Relaxed structures: InGaSb2

Hydrostatic pressure was applied to InGaSb2. The atoms and the lattice relaxed at each pressure.

InGaSb2 (R3m), at 1 GPa, relaxed in PBEsol:
{"group": "R3m", "cell": {"a": 4.435, "c": 21.79}, "sites": [["Ga", "3a", 0, 0, 0.9996], ["In", "3a", 0, 0, 0.5008], ["Sb", "3a", 0, 0, 0.1203], ["Sb", "3a", 0, 0, 0.6292]]}

InGaSb2 (R3m), at 2 GPa, relaxed in PBEsol:
{"group": "R3m", "cell": {"a": 4.406, "c": 21.662}, "sites": [["Ga", "3a", 0, 0, 0.0004], ["In", "3a", 0, 0, 0.499], ["Sb", "3a", 0, 0, 0.3707], ["Sb", "3a", 0, 0, 0.8798]]}

InGaSb2 (R3m), at 4 GPa, relaxed in PBEsol:
{"group": "R3m", "cell": {"a": 4.355, "c": 21.441}, "sites": [["Ga", "3a", 0, 0, 0.0006], ["In", "3a", 0, 0, 0.4988], ["Sb", "3a", 0, 0, 0.3706], ["Sb", "3a", 0, 0, 0.88]]}
